Relaxed structures from a DFT study of Co on Be's site in BeO (P63mc)

They can include metastable forms and reference structures, such as a clean host or a free molecule. Learned potentials proposed many of the starting structures, and made any amorphous part.

A periodic cell (Be51CoO52, charge +1, atomic moments summing to 3.8 μB), relaxed in r2SCAN:
104
Lattice="6.7271 6.991 0 -2.6908 9.3213 0 4.0363 2.3303 8.741" pbc="T T T"
Be 1.406 3.954 0.016
Be 5.34 6.126 0.017
Be 0.008 6.215 0
Be 2.693 6.222 0.002
Be -1.318 8.478 0.005
Be 3.956 8.551 0.011
Be 0.075 10.872 0.006
Be 2.707 10.877 0.002
Be 5.342 10.948 0.012
Be 1.346 13.184 0.004
Be 4.028 13.21 0.004
O 0 6.217 1.649
O 1.341 8.545 1.647
O 4.032 8.543 1.649
O -1.348 8.551 1.644
O -0.005 10.87 1.647
O 5.384 10.883 1.649
O 1.345 3.889 1.656
O 4.032 3.877 1.656
O 2.692 6.216 1.653
O 5.371 6.213 1.655
O 2.695 10.876 1.652
O 4.031 13.212 1.653
O 6.715 8.553 1.777
Be 2.691 3.104 2.194
Be 4.024 5.427 2.195
Be 1.345 5.452 2.192
Be 5.332 7.747 2.237
Be 0.003 7.766 2.19
Be 2.677 7.767 2.19
Be -1.315 10.078 2.229
Be 1.352 10.093 2.185
Be 4.036 10.101 2.19
Be 6.722 10.153 2.238
Be 2.69 12.428 2.19
Be 5.38 12.444 2.189
Be 4.035 14.76 2.19
O 2.691 3.106 3.845
O 1.344 5.441 3.834
O 4.034 5.431 3.847
O -0.002 7.767 3.834
O 2.689 7.77 3.833
O 1.345 10.095 3.827
O 4.039 10.096 3.83
O 2.686 12.43 3.845
O 5.382 12.43 3.831
O 4.037 14.762 3.829
O 5.369 7.763 3.852
O 8.078 7.76 3.85
O 6.725 10.112 3.853
Be 1.343 3.895 4.37
Be 4.034 3.882 4.364
Be 2.683 6.222 4.361
Be 5.388 6.212 4.367
Be 1.341 8.544 4.367
Be 4.027 8.547 4.379
Be 6.726 8.547 4.374
Be 0.004 10.865 4.365
Be 2.69 10.863 4.353
Be 5.373 10.882 4.378
Be 4.045 13.21 4.354
Be 6.726 13.208 4.369
Be 5.383 15.527 4.377
O 2.686 6.226 6.011
O 5.396 6.222 6.01
O 1.34 8.547 6.018
O 4.037 8.543 6.023
O 6.731 8.547 6.019
O 9.413 8.528 6.009
O 2.691 10.86 5.998
O 5.374 10.878 6.022
O 8.063 10.882 6.014
O 4.05 13.207 5.999
O 6.732 13.206 6.02
O 5.381 15.528 6.022
O 4.033 3.885 6.073
Be 2.643 3.076 6.484
Be 4.04 5.493 6.484
Be 2.684 7.784 6.548
Be 1.345 10.094 6.543
Be 4.038 10.091 6.549
Be 6.713 10.098 6.547
Be 2.739 12.399 6.478
Be 5.394 12.429 6.548
Be 8.072 12.435 6.544
Be 4.042 14.753 6.546
Be 5.388 7.78 6.551
Be 8.063 7.752 6.551
Be 6.728 14.757 6.553
O 2.836 12.342 8.129
O 6.723 5.423 8.209
O 4.061 5.628 8.163
O 8.052 7.73 8.209
O 2.679 7.797 8.204
O 5.399 7.791 8.207
O 9.261 9.98 8.16
O 4.044 10.079 8.203
O 6.705 10.099 8.202
O 5.416 12.427 8.205
O 8.097 12.422 8.206
O 6.731 14.755 8.209
O 8.065 17.096 8.207
Co 4.013 3.895 8.669
Be 5.374 10.87 8.74

A periodic cell (Be51CoO52, charge +3), relaxed in r2SCAN:
104
Lattice="6.7271 6.991 0 -2.6908 9.3213 0 4.0363 2.3303 8.741" pbc="T T T"
Be -0.001 6.207 0.021
Be 2.691 6.233 0.018
Be 1.323 8.546 0.022
Be 2.689 10.889 0.011
Be 1.357 13.197 0.013
Be 4.018 13.199 0.011
Be 1.452 3.97 0.067
Be 5.362 6.084 0.066
Be -1.338 8.407 0.071
Be 3.905 8.598 0.071
Be 0.121 10.926 0.066
Be 5.272 10.96 0.07
O 6.718 8.55 1.557
O 1.348 3.894 1.661
O 4.03 3.886 1.679
O -0.005 6.216 1.656
O 2.686 6.222 1.656
O 5.374 6.208 1.66
O -1.351 8.536 1.661
O 1.336 8.549 1.657
O 4.019 8.552 1.661
O 0.003 10.881 1.66
O 2.689 10.876 1.653
O 5.367 10.886 1.662
O 4.031 13.21 1.653
Be 2.673 3.102 2.19
Be 1.337 5.464 2.209
Be 4.015 5.459 2.181
Be 5.319 7.745 2.203
Be 0.009 7.76 2.215
Be 2.665 7.771 2.212
Be -1.3 10.065 2.2
Be 1.357 10.088 2.209
Be 4.022 10.106 2.221
Be 6.716 10.167 2.204
Be 2.711 12.416 2.168
Be 5.379 12.451 2.213
Be 4.035 14.749 2.219
O 1.337 5.443 3.841
O -0.004 7.771 3.846
O 2.685 7.768 3.844
O 5.382 7.773 3.817
O 8.062 7.776 3.817
O 1.341 10.098 3.842
O 4.027 10.102 3.845
O 6.721 10.096 3.818
O 5.375 12.432 3.844
O 4.031 14.759 3.843
O 2.691 3.115 3.853
O 4.029 5.436 3.854
O 2.682 12.434 3.851
Be 4.035 3.887 4.038
Be 1.324 3.901 4.363
Be 2.665 6.228 4.37
Be 5.397 6.224 4.363
Be 1.338 8.543 4.38
Be 6.722 8.55 4.368
Be 4.027 8.55 4.373
Be -0.001 10.859 4.361
Be 2.682 10.86 4.369
Be 5.367 10.88 4.374
Be 4.048 13.215 4.369
Be 6.717 13.213 4.381
Be 5.38 15.533 4.372
O 2.68 6.222 6.022
O 5.383 6.225 6.014
O 4.034 8.543 6.023
O 9.406 8.539 6.013
O 1.339 8.551 6.032
O 6.724 8.551 6.016
O 2.682 10.873 6.022
O 5.373 10.877 6.025
O 8.056 10.881 6.015
O 4.036 13.213 6.023
O 6.724 13.21 6.033
O 5.375 15.539 6.025
O 4.025 3.889 6.47
Be 4.032 5.548 6.484
Be 2.68 7.789 6.543
Be 5.383 7.789 6.539
Be 8.053 7.757 6.542
Be 9.317 10.048 6.481
Be 1.336 10.09 6.544
Be 4.039 10.087 6.541
Be 6.702 10.099 6.542
Be 2.772 12.382 6.485
Be 5.394 12.428 6.543
Be 8.058 12.439 6.544
Be 4.042 14.769 6.541
Be 6.722 14.763 6.551
O 6.719 5.437 8.223
O 4.04 5.596 8.2
O 2.685 7.78 8.212
O 5.38 7.777 8.208
O 8.057 7.765 8.216
O 9.282 10.019 8.197
O 4.028 10.096 8.209
O 6.709 10.099 8.209
O 2.801 12.368 8.202
O 5.382 12.428 8.212
O 8.079 12.424 8.22
O 6.72 14.761 8.22
O 8.064 17.1 8.219
Co 4.018 3.892 8.478

A periodic cell (Be51CoO52, charge +3, atomic moments summing to 2 μB), relaxed in r2SCAN:
104
Lattice="6.7271 6.991 0 -2.6908 9.3213 0 4.0363 2.3303 8.741" pbc="T T T"
Be 0.005 6.197 0.014
Be 2.684 6.227 0.008
Be 1.329 8.542 0.013
Be 2.7 10.886 0.005
Be 1.359 13.193 0.007
Be 4.028 13.2 0.005
Be 1.442 3.946 0.052
Be 5.35 6.084 0.053
Be -1.321 8.411 0.06
Be 3.886 8.59 0.057
Be 0.141 10.907 0.054
Be 5.294 10.943 0.055
O 6.729 8.535 1.53
O 2.687 6.22 1.65
O 4.038 13.211 1.647
O 1.354 3.889 1.656
O 4.035 3.884 1.679
O 0.003 6.212 1.651
O 5.373 6.206 1.652
O -1.342 8.531 1.655
O 1.34 8.547 1.656
O 4.019 8.551 1.662
O 0.015 10.879 1.663
O 2.698 10.877 1.653
O 5.373 10.885 1.657
Be 2.673 3.098 2.177
Be 1.34 5.458 2.202
Be 4.011 5.457 2.169
Be 5.311 7.737 2.196
Be 0.014 7.756 2.209
Be 2.661 7.766 2.209
Be -1.289 10.057 2.189
Be 1.368 10.087 2.205
Be 4.029 10.107 2.214
Be 6.718 10.163 2.182
Be 2.721 12.414 2.159
Be 5.384 12.447 2.204
Be 4.039 14.747 2.208
O 2.697 3.111 3.849
O 1.342 5.439 3.836
O 4.035 5.433 3.844
O -0.001 7.77 3.841
O 2.688 7.765 3.841
O 5.386 7.769 3.807
O 8.068 7.772 3.808
O 1.346 10.098 3.841
O 4.033 10.1 3.842
O 6.726 10.092 3.804
O 2.69 12.432 3.846
O 5.381 12.432 3.838
O 4.038 14.761 3.835
Be 4.043 3.883 3.992
Be 1.329 3.897 4.354
Be 2.673 6.221 4.366
Be 5.403 6.216 4.359
Be 1.344 8.542 4.378
Be 4.033 8.548 4.369
Be 6.729 8.547 4.36
Be 0.004 10.858 4.358
Be 2.689 10.858 4.366
Be 5.376 10.877 4.368
Be 4.056 13.214 4.363
Be 6.726 13.211 4.376
Be 5.387 15.532 4.37
O 2.691 6.217 6.015
O 5.386 6.215 6.008
O 4.039 8.541 6.016
O 6.726 8.547 6.01
O 9.407 8.542 6.017
O 1.345 8.554 6.029
O 2.692 10.875 6.02
O 5.378 10.878 6.017
O 8.058 10.879 6.009
O 4.049 13.212 6.016
O 6.736 13.211 6.025
O 5.38 15.537 6.021
O 4.032 3.867 6.486
Be 4.037 5.547 6.503
Be 2.685 7.787 6.543
Be 5.385 7.782 6.538
Be 8.051 7.753 6.542
Be 9.308 10.048 6.478
Be 1.343 10.095 6.544
Be 4.047 10.085 6.541
Be 6.697 10.096 6.544
Be 2.798 12.376 6.496
Be 5.409 12.428 6.548
Be 8.064 12.44 6.545
Be 4.047 14.764 6.544
Be 6.727 14.763 6.552
O 6.736 5.435 8.219
O 4.048 5.597 8.202
O 2.687 7.778 8.206
O 5.381 7.768 8.201
O 8.056 7.755 8.211
O 9.206 10.034 8.226
O 4.033 10.087 8.205
O 6.687 10.096 8.205
O 2.893 12.379 8.213
O 5.418 12.428 8.21
O 8.081 12.428 8.213
O 6.729 14.766 8.217
O 8.067 17.114 8.214
Co 4.023 3.831 8.435

A periodic cell (Be51CoO52, charge +3, atomic moments summing to 3.8 μB), relaxed in r2SCAN:
104
Lattice="6.7271 6.991 0 -2.6908 9.3213 0 4.0363 2.3303 8.741" pbc="T T T"
Be 1.425 3.967 0.031
Be 5.342 6.102 0.032
Be 0.011 6.207 0.002
Be -1.318 8.418 0.04
Be 1.334 8.538 0.005
Be 3.918 8.579 0.041
Be 0.123 10.897 0.037
Be 2.705 10.881 0
Be 5.308 10.964 0.038
O 6.724 8.551 1.532
O 2.691 6.223 1.649
O 2.696 10.874 1.65
O 4.034 13.21 1.647
O 1.353 3.892 1.653
O 4.032 3.881 1.683
O 0.002 6.211 1.651
O 5.376 6.208 1.652
O -1.348 8.531 1.655
O 1.339 8.546 1.652
O 4.024 8.551 1.658
O 0.009 10.875 1.655
O 5.372 10.886 1.658
Be 2.672 3.093 2.171
Be 1.343 5.467 2.197
Be 4.015 5.458 2.163
Be 5.298 7.728 2.199
Be 0.013 7.757 2.202
Be 2.663 7.769 2.203
Be -1.267 10.044 2.198
Be 1.368 10.087 2.198
Be 4.027 10.105 2.208
Be 6.72 10.195 2.195
Be 2.718 12.412 2.153
Be 5.381 12.46 2.199
Be 4.035 14.75 2.203
O 2.696 3.108 3.845
O 1.346 5.437 3.832
O 4.036 5.434 3.842
O -0.001 7.766 3.836
O 2.689 7.764 3.837
O 5.388 7.771 3.809
O 8.066 7.771 3.808
O 1.344 10.096 3.836
O 4.033 10.1 3.84
O 6.729 10.095 3.806
O 2.689 12.427 3.845
O 5.381 12.431 3.835
O 4.036 14.756 3.834
Be 4.041 3.883 3.978
Be 1.339 3.894 4.365
Be 2.679 6.221 4.37
Be 5.401 6.214 4.364
Be 1.346 8.541 4.379
Be 4.034 8.549 4.374
Be 6.73 8.545 4.367
Be 0.005 10.858 4.364
Be 2.689 10.856 4.368
Be 5.374 10.874 4.374
Be 4.05 13.21 4.367
Be 6.731 13.206 4.379
Be 5.383 15.525 4.372
O 2.688 6.22 6.016
O 5.388 6.221 6.011
O 1.339 8.55 6.024
O 4.04 8.538 6.015
O 6.731 8.549 6.007
O 9.408 8.538 6.013
O 2.685 10.87 6.02
O 5.378 10.874 6.016
O 8.065 10.878 6.011
O 4.039 13.205 6.019
O 6.733 13.205 6.023
O 5.377 15.532 6.017
O 4.033 3.886 6.521
Be 4.037 5.568 6.523
Be 8.053 7.748 6.549
Be 5.391 7.789 6.549
Be 9.305 10.036 6.517
Be 1.337 10.09 6.549
Be 4.045 10.081 6.548
Be 6.704 10.097 6.549
Be 2.793 12.368 6.51
Be 4.044 14.762 6.548
Be 2.679 7.792 6.551
Be 5.404 12.426 6.551
Be 8.066 12.438 6.551
Be 6.723 14.761 6.554
O 6.717 5.423 8.217
O 4.038 5.645 8.215
O 8.051 7.737 8.211
O 2.676 7.798 8.206
O 5.397 7.787 8.203
O 9.227 9.995 8.218
O 4.045 10.075 8.203
O 6.702 10.101 8.203
O 2.877 12.32 8.224
O 5.415 12.424 8.207
O 8.092 12.426 8.214
O 6.722 14.759 8.215
O 8.062 17.106 8.212
Co 4.047 3.863 8.469
Be 6.725 8.56 8.738
Be 5.382 15.52 8.74
Be 8.06 15.54 8.738

A periodic cell (Be51CoO52, charge -1, atomic moments summing to 1.9 μB), relaxed in r2SCAN:
104
Lattice="6.7271 6.991 0 -2.6908 9.3213 0 4.0363 2.3303 8.741" pbc="T T T"
O 1.349 3.885 1.655
O 4.032 3.871 1.656
O 0.001 6.209 1.651
O 2.696 6.216 1.656
O 5.373 6.207 1.659
O -1.345 8.538 1.655
O 1.341 8.543 1.65
O 4.032 8.543 1.651
O 0.002 10.869 1.656
O 2.7 10.874 1.653
O 5.384 10.884 1.651
O 4.029 13.209 1.654
O 6.729 8.539 1.916
Be 2.683 3.097 2.188
Be 1.347 5.434 2.178
Be 4.037 5.43 2.186
Be -0.004 7.766 2.179
Be 2.692 7.77 2.179
Be 5.388 7.768 2.21
Be -1.353 10.095 2.211
Be 1.345 10.096 2.176
Be 4.049 10.092 2.179
Be 6.728 10.088 2.212
Be 2.689 12.426 2.188
Be 5.381 12.429 2.182
Be 4.034 14.768 2.181
O 2.691 3.104 3.844
O 1.346 5.442 3.825
O 4.032 5.428 3.84
O 0.001 7.761 3.833
O 2.686 7.772 3.83
O 1.35 10.093 3.823
O 4.042 10.095 3.832
O 2.687 12.427 3.84
O 5.38 12.432 3.831
O 4.038 14.759 3.83
O 8.093 7.748 3.876
O 5.357 7.756 3.874
O 6.724 10.124 3.877
Be 1.341 3.891 4.372
Be 4.032 3.881 4.394
Be 2.686 6.219 4.359
Be 5.384 6.214 4.37
Be 1.342 8.544 4.365
Be 4.033 8.541 4.379
Be 6.729 8.544 4.36
Be 0.004 10.863 4.372
Be 2.692 10.864 4.361
Be 5.379 10.88 4.379
Be 4.038 13.209 4.364
Be 6.728 13.203 4.366
Be 5.385 15.529 4.38
O 2.672 6.234 5.99
O 5.408 6.223 5.998
O 1.338 8.545 6.012
O 4.033 8.541 6.026
O 9.42 8.521 5.999
O 6.736 8.553 6.023
O 2.688 10.85 5.991
O 5.37 10.879 6.024
O 8.06 10.891 6.002
O 4.054 13.21 5.995
O 6.731 13.207 6.014
O 5.384 15.521 6.024
O 4.035 3.888 6.056
Be 4.04 5.503 6.537
Be 2.646 3.075 6.552
Be 2.681 7.778 6.558
Be 5.394 7.775 6.558
Be 8.072 7.756 6.56
Be 1.341 10.1 6.553
Be 4.031 10.093 6.565
Be 6.722 10.105 6.558
Be 2.73 12.399 6.553
Be 5.388 12.431 6.563
Be 8.079 12.431 6.551
Be 4.035 14.75 6.556
Be 6.728 14.755 6.557
O 4.044 5.79 8.097
O 9.15 9.924 8.113
O 2.939 12.269 8.113
O 6.718 5.417 8.204
O 8.043 7.703 8.208
O 2.653 7.828 8.204
O 5.416 7.819 8.203
O 4.05 10.058 8.205
O 6.682 10.107 8.204
O 5.441 12.428 8.206
O 8.096 12.43 8.2
O 6.727 14.754 8.209
O 8.059 17.093 8.199
Co 4.009 3.956 8.656
Be 5.394 6.26 8.734
Be 4.043 8.541 8.733
Be 9.386 8.521 8.738
Be 6.737 8.556 8.735
Be 2.702 10.862 8.735
Be 5.366 10.872 8.733
Be 8.042 10.853 8.731
Be 4.052 13.176 8.735
Be 6.751 13.201 8.738
Be 9.417 13.269 8.734
Be 5.364 15.508 8.739
Be 8.056 15.559 8.739

A periodic cell (Be51CoO52, charge -3), relaxed in r2SCAN:
104
Lattice="6.7271 6.991 0 -2.6908 9.3213 0 4.0363 2.3303 8.741" pbc="T T T"
Be 4.05 13.201 0.002
Be 1.248 3.655 0.062
Be 5.477 10.648 0.062
Be -0.484 11.064 0.136
Co 0.047 1.908 0.159
O 4.039 3.873 1.662
O 1.41 3.973 1.748
O 0.001 6.226 1.664
O 2.702 6.241 1.665
O 5.363 6.197 1.661
O -1.329 8.527 1.657
O 1.341 8.551 1.656
O 4.029 8.554 1.677
O -0.013 10.88 1.718
O 2.687 10.876 1.662
O 5.32 10.951 1.736
O 4.026 13.225 1.663
Be 6.73 10.023 1.852
O 6.718 8.397 1.987
Be 2.673 3.12 2.223
Be 4.028 5.429 2.173
Be 1.346 5.463 2.198
Be 5.36 7.747 2.232
Be 0.005 7.766 2.175
Be 2.692 7.79 2.172
Be 1.335 10.109 2.157
Be 4.048 10.111 2.204
Be 2.695 12.425 2.177
Be 5.381 12.447 2.201
Be 4.038 14.772 2.17
Be -1.347 10.068 2.254
O 4.031 5.429 3.826
O 1.332 5.458 3.844
O 0.006 7.769 3.842
O 2.68 7.784 3.826
O 1.352 10.095 3.834
O 2.699 12.423 3.83
O 4.051 14.762 3.819
O 2.695 3.098 3.865
O 8.111 7.737 3.917
O 5.332 7.751 3.891
O 4.034 10.091 3.858
O 6.725 10.107 3.933
O 5.383 12.447 3.859
Be 2.665 6.229 4.338
Be 1.316 3.88 4.37
Be 4.034 3.869 4.369
Be 5.397 6.22 4.354
Be 1.346 8.548 4.378
Be 4.028 8.539 4.402
Be 6.723 8.562 4.354
Be 0.009 10.866 4.399
Be 2.696 10.86 4.371
Be 5.406 10.866 4.378
Be 4.045 13.209 4.377
Be 6.725 13.208 4.389
Be 5.393 15.53 4.399
O 2.647 6.24 5.928
O 5.441 6.218 5.942
O 4.044 3.873 5.984
O 1.342 8.543 6.023
O 4.035 8.527 6.036
O 6.738 8.538 6.04
O 9.432 8.531 6.026
O 2.691 10.84 5.992
O 5.37 10.87 6.037
O 8.075 10.891 6.021
O 4.049 13.209 5.998
O 6.728 13.212 6.022
O 5.399 15.521 6.032
Be 4.042 5.476 6.398
Be 2.69 3.11 6.588
Be 2.695 7.748 6.601
Be 5.395 7.745 6.601
Be 8.075 7.765 6.573
Be 1.351 10.094 6.569
Be 4.041 10.084 6.579
Be 6.734 10.098 6.575
Be 2.712 12.407 6.559
Be 5.379 12.424 6.614
Be 8.083 12.433 6.558
Be 4.04 14.749 6.563
Be 6.734 14.751 6.575
O 4.021 5.783 7.847
O 9.279 9.997 8.146
O 2.85 12.255 8.086
O 6.758 5.458 8.175
O 8.071 7.73 8.216
O 2.667 7.829 8.215
O 5.408 7.814 8.219
O 4.059 10.062 8.212
O 6.723 10.093 8.218
O 5.486 12.387 8.19
O 8.082 12.43 8.19
O 6.736 14.757 8.214
O 8.066 17.085 8.21
Be 4.048 8.514 8.725
Be 6.719 8.542 8.732
Be 9.413 8.561 8.732
Be 2.713 10.864 8.723
Be 5.389 10.899 8.715
Be 8.129 10.879 8.74
Be 6.729 13.181 8.726
Be 5.369 15.511 8.738

A periodic cell (Be51CoO52, charge -2, atomic moments summing to 1.1 μB), relaxed in r2SCAN:
104
Lattice="6.7271 6.991 0 -2.6908 9.3213 0 4.0363 2.3303 8.741" pbc="T T T"
Co 0.197 1.782 0.029
Be 1.308 3.66 0.046
Be 4.018 13.229 0.004
Be -0.244 10.962 0.055
O 1.374 3.916 1.721
O 4.041 3.878 1.659
O 0 6.208 1.659
O 2.701 6.224 1.661
O 5.373 6.206 1.665
O -1.338 8.528 1.661
O 1.342 8.542 1.656
O 4.036 8.545 1.663
O 0.016 10.87 1.711
O 2.7 10.875 1.661
O 5.378 10.887 1.657
O 4.029 13.209 1.663
O 6.714 8.486 1.963
Be 6.747 10.053 2.144
Be 2.688 3.104 2.21
Be 1.35 5.441 2.184
Be 4.035 5.432 2.184
Be 0.001 7.761 2.179
Be 2.693 7.776 2.173
Be 5.376 7.756 2.224
Be -1.35 10.092 2.223
Be 1.347 10.097 2.176
Be 4.053 10.093 2.18
Be 2.689 12.426 2.188
Be 5.386 12.424 2.184
Be 4.036 14.768 2.183
O 1.336 5.448 3.836
O 4.03 5.431 3.841
O 0.003 7.76 3.837
O 2.686 7.777 3.828
O 1.355 10.089 3.835
O 4.047 10.09 3.837
O 2.692 12.423 3.841
O 5.381 12.428 3.837
O 4.041 14.761 3.833
O 2.694 3.105 3.864
O 5.344 7.749 3.89
O 8.103 7.746 3.896
O 6.725 10.12 3.887
Be 1.334 3.889 4.38
Be 4.033 3.879 4.391
Be 2.671 6.224 4.351
Be 5.383 6.214 4.378
Be 1.344 8.543 4.372
Be 4.031 8.537 4.394
Be 6.725 8.547 4.36
Be 0.009 10.866 4.388
Be 2.698 10.856 4.362
Be 5.389 10.873 4.388
Be 4.041 13.206 4.369
Be 6.723 13.204 4.378
Be 5.391 15.534 4.385
O 4.041 3.889 6.032
O 2.649 6.239 5.962
O 5.407 6.214 5.992
O 1.335 8.545 6.017
O 4.031 8.53 6.036
O 6.734 8.547 6.03
O 9.428 8.537 6.017
O 2.689 10.835 5.983
O 5.367 10.875 6.036
O 8.062 10.892 6.017
O 4.046 13.209 5.994
O 6.715 13.21 6.021
O 5.395 15.533 6.016
Be 4.018 5.497 6.507
Be 2.719 12.389 6.549
Be 2.675 3.105 6.591
Be 2.678 7.771 6.572
Be 5.395 7.753 6.598
Be 8.076 7.77 6.569
Be 1.343 10.099 6.561
Be 4.034 10.082 6.577
Be 6.725 10.1 6.574
Be 5.368 12.432 6.601
Be 8.064 12.435 6.553
Be 4.047 14.757 6.554
Be 6.723 14.757 6.566
O 3.94 5.806 8.017
O 9.247 10.004 8.145
O 2.894 12.197 8.085
O 6.8 5.466 8.16
O 8.071 7.744 8.213
O 2.637 7.837 8.214
O 5.417 7.792 8.218
O 4.06 10.033 8.214
O 6.702 10.108 8.214
O 5.421 12.423 8.214
O 8.059 12.443 8.196
O 6.735 14.761 8.212
O 8.056 17.088 8.207
Be 4.063 8.505 8.73
Be 6.722 8.543 8.731
Be 9.407 8.574 8.734
Be 2.712 10.826 8.733
Be 5.37 10.889 8.727
Be 8.091 10.87 8.732
Be 6.707 13.196 8.735
Be 9.382 13.245 8.725
Be 5.385 15.535 8.733

A periodic cell (Be51CoO52, atomic moments summing to 2.9 μB), relaxed in r2SCAN:
104
Lattice="6.7271 6.991 0 -2.6908 9.3213 0 4.0363 2.3303 8.741" pbc="T T T"
Be 2.714 10.877 0
Be 1.333 13.183 0
Be 4.021 13.225 0
O -0.001 6.213 1.648
O -1.345 8.548 1.647
O 1.343 8.545 1.648
O 4.037 8.544 1.647
O 5.386 10.879 1.647
O 1.343 3.883 1.65
O 4.031 3.876 1.654
O 2.693 6.216 1.651
O 5.373 6.217 1.651
O -0.001 10.87 1.651
O 2.7 10.877 1.652
O 4.031 13.212 1.652
O 6.726 8.545 1.875
Be 2.687 3.103 2.189
Be 1.345 5.441 2.182
Be 4.031 5.431 2.188
Be 0.001 7.766 2.183
Be 2.688 7.769 2.183
Be 5.362 7.759 2.237
Be -1.33 10.086 2.237
Be 1.351 10.096 2.181
Be 4.044 10.097 2.184
Be 6.726 10.119 2.237
Be 2.688 12.43 2.188
Be 5.38 12.434 2.182
Be 4.033 14.766 2.181
O 2.691 3.106 3.844
O 1.344 5.441 3.826
O 4.035 5.43 3.842
O -0.002 7.765 3.832
O 2.687 7.772 3.83
O 1.347 10.095 3.825
O 4.04 10.097 3.832
O 2.687 12.43 3.841
O 5.381 12.43 3.829
O 4.038 14.762 3.827
O 5.363 7.76 3.871
O 8.088 7.754 3.87
O 6.724 10.119 3.871
Be 1.342 3.894 4.372
Be 4.034 3.882 4.384
Be 2.684 6.22 4.356
Be 5.385 6.211 4.372
Be 1.341 8.544 4.365
Be 4.028 8.545 4.378
Be 6.727 8.546 4.373
Be 0.006 10.867 4.372
Be 2.691 10.867 4.357
Be 5.375 10.882 4.379
Be 4.041 13.21 4.357
Be 6.727 13.206 4.365
Be 5.383 15.527 4.381
O 2.678 6.231 5.995
O 5.398 6.221 6.005
O 1.339 8.549 6.015
O 4.033 8.543 6.022
O 6.729 8.549 6.023
O 9.415 8.528 6.006
O 2.691 10.855 5.996
O 5.372 10.879 6.022
O 8.058 10.889 6.006
O 4.055 13.209 5.996
O 6.733 13.208 6.014
O 5.38 15.524 6.025
O 4.036 3.884 6.068
Be 2.642 3.081 6.523
Be 4.035 5.494 6.521
Be 1.342 10.1 6.548
Be 2.739 12.399 6.516
Be 8.077 12.434 6.548
Be 2.682 7.78 6.552
Be 5.386 7.775 6.552
Be 8.065 7.755 6.551
Be 4.037 10.09 6.554
Be 6.717 10.102 6.551
Be 5.394 12.43 6.551
Be 4.035 14.751 6.55
Be 6.728 14.758 6.554
O 4.035 5.678 8.127
O 9.208 9.977 8.129
O 2.9 12.307 8.124
O 6.715 5.418 8.206
O 8.043 7.721 8.203
O 2.663 7.814 8.203
O 5.4 7.798 8.203
O 4.052 10.066 8.202
O 6.689 10.099 8.202
O 5.434 12.427 8.203
O 8.092 12.428 8.204
O 6.726 14.758 8.206
O 8.063 17.107 8.204
Co 4.037 3.883 8.71
Be 5.4 6.267 8.734
Be 4.041 8.541 8.736
Be 9.367 8.5 8.736
Be 6.727 8.551 8.737
Be 2.727 10.832 8.733
Be 5.374 10.871 8.736
Be 8.015 10.864 8.733
Be 4.097 13.184 8.736
Be 9.403 13.27 8.734

A periodic cell (Be51CoO52, charge +2, atomic moments summing to 1 μB), relaxed in r2SCAN:
104
Lattice="6.7271 6.991 0 -2.6908 9.3213 0 4.0363 2.3303 8.741" pbc="T T T"
Be 1.423 3.947 0.047
Be 5.333 6.123 0.049
Be -0.001 6.206 0.015
Be 2.677 6.23 0.009
Be 1.324 8.546 0.013
Be 3.906 8.578 0.05
Be 0.119 10.899 0.046
Be 2.701 10.889 0.007
Be 1.348 13.199 0.007
Be 4.022 13.217 0.007
Be -1.318 8.445 0.053
Be 5.298 10.947 0.05
O 6.721 8.535 1.588
O 1.349 3.889 1.659
O 4.031 3.887 1.677
O -0.003 6.215 1.656
O 2.683 6.221 1.657
O 5.369 6.21 1.659
O -1.349 8.537 1.659
O 1.334 8.551 1.659
O 4.011 8.555 1.663
O 0.01 10.883 1.662
O 2.69 10.882 1.657
O 5.369 10.884 1.66
O 4.032 13.213 1.653
Be 2.676 3.101 2.182
Be 1.337 5.455 2.201
Be 4.016 5.458 2.175
Be 0.006 7.763 2.207
Be 2.666 7.772 2.207
Be 5.331 7.755 2.189
Be -1.31 10.075 2.189
Be 1.354 10.093 2.205
Be 4.023 10.105 2.21
Be 6.716 10.143 2.187
Be 2.709 12.421 2.167
Be 5.381 12.445 2.203
Be 4.034 14.756 2.207
O 1.339 5.441 3.839
O -0.005 7.772 3.845
O 2.684 7.768 3.846
O 5.38 7.771 3.819
O 8.062 7.777 3.82
O 1.341 10.102 3.845
O 4.028 10.101 3.843
O 6.72 10.093 3.817
O 5.377 12.433 3.84
O 4.03 14.763 3.839
O 2.69 3.115 3.854
O 4.029 5.434 3.853
O 2.682 12.435 3.853
Be 4.034 3.885 4.064
Be 1.32 3.899 4.364
Be 2.667 6.226 4.374
Be 5.393 6.224 4.368
Be 1.338 8.546 4.38
Be 4.028 8.548 4.373
Be 6.719 8.549 4.369
Be -0.005 10.862 4.367
Be 2.685 10.862 4.373
Be 5.37 10.88 4.371
Be 4.05 13.218 4.369
Be 6.72 13.213 4.377
Be 5.379 15.537 4.371
O 2.684 6.218 6.024
O 5.381 6.217 6.018
O 4.033 8.542 6.023
O 9.401 8.542 6.018
O 1.338 8.557 6.032
O 6.721 8.55 6.019
O 2.686 10.874 6.022
O 5.371 10.881 6.021
O 8.047 10.884 6.008
O 4.046 13.215 6.013
O 6.729 13.215 6.027
O 5.375 15.54 6.023
O 4.029 3.867 6.469
Be 4.032 5.531 6.519
Be 5.381 7.782 6.549
Be 4.04 10.088 6.549
Be 9.302 10.053 6.519
Be 2.792 12.383 6.522
Be 2.679 7.787 6.551
Be 8.051 7.756 6.55
Be 1.336 10.102 6.551
Be 6.696 10.101 6.552
Be 5.401 12.432 6.552
Be 8.059 12.438 6.552
Be 4.044 14.764 6.55
Be 6.723 14.767 6.556
O 6.725 5.432 8.223
O 4.036 5.596 8.212
O 2.677 7.789 8.211
O 5.379 7.773 8.209
O 8.046 7.753 8.216
O 9.199 10.03 8.198
O 4.033 10.083 8.209
O 6.681 10.1 8.21
O 2.891 12.365 8.202
O 5.42 12.431 8.214
O 8.079 12.43 8.217
O 6.724 14.771 8.22
O 8.059 17.129 8.22
Co 4.025 3.852 8.478
